Crystal record: Pd3Ni3AgAu2In6 (R3)

This crystal was derived from PdNiAuIn2 (P3m1; itself made from Ni2In3 by substitution) by replacing 33.3% of the Au by Ag in an ordered pattern.

How was it computed?
r2SCAN: meta-GGA DFT (our DFT code), gave the structure
HSE06: hybrid DFT (our DFT code), relaxed for itself
PET-OMat-S: machine-learned potential, relaxed for itself

Computing times, on virtual CPUs of a shared AMD EPYC server
Method | k-points | One run
r2SCAN (our DFT code) | 5×5×5 | 2.7 min on 1 CPU
r2SCAN (VASP) | 5×5×5 | not given
r2SCAN-L (VASP) | 5×5×5 | not given
r2SCAN (our DFT code, second run) | 5×5×5 | 1.8 min on 1 CPU
HSE06 (our DFT code) | 5×5×5 | 2.5 min on 8 CPUs
HISS (our DFT code) | 5×5×5 | 4.4 min on 8 CPUs
PET-OMat-S | n/a | under 1 s on 1 CPU
One run is the wall time to compute the 15-atom cell from scratch, at fixed geometry with those k-points, plus any analysis of its bands, orbitals and charges, which differs between methods.

The properties listed below are for a state with no moment on Ni. HSE06 tends to make a metal's bands too wide and its moments too large, so a GGA is often nearer to measurement. The density of states is a broadened average over interpolated bands, and can be 20% or more from the value at the Fermi level itself.

Where are the atoms?
The crystal is trigonal (R3). Its primitive cell in fractional coordinates:
a, b, c = 6.986, 6.986, 6.986 Å; α, β, γ = 65.54°, 65.54°, 65.54°
Ni 0.3759 0.0392 0.7044
Ni 0.7044 0.3759 0.0392
Ni 0.0392 0.7044 0.3759
Pd 0.2838 0.2838 0.2838
Pd 0.6175 0.6175 0.6175
Pd 0.9507 0.9507 0.9507
In 0.5394 0.2055 0.8712
In 0.8712 0.5394 0.2055
In 0.2055 0.8712 0.5394
In 0.021 0.3513 0.6884
In 0.3513 0.6884 0.021
In 0.6884 0.021 0.3513
Ag 0.1171 0.1171 0.1171
Au 0.4508 0.4508 0.4508
Au 0.7838 0.7838 0.7838

What is known of its stability?
At 0 K, PET-OMat-S finds no imaginary vibration at the zone centre.

What does the calculation predict?
Property | r2SCAN | HSE06 | PET-OMat-S
Formation energy (eV/atom) | −0.286 | −0.344 | −0.258
Volume per atom (Å³) | 18.01 | 18.09 | 18.64
Bulk modulus (GPa) | n/a | n/a | 100
Density of states within 0.4 eV of E_F (states/eV per atom) | 0.47 | 0.36 | n/a

It has no band gap in r2SCAN. It has none in HSE06 or HISS either.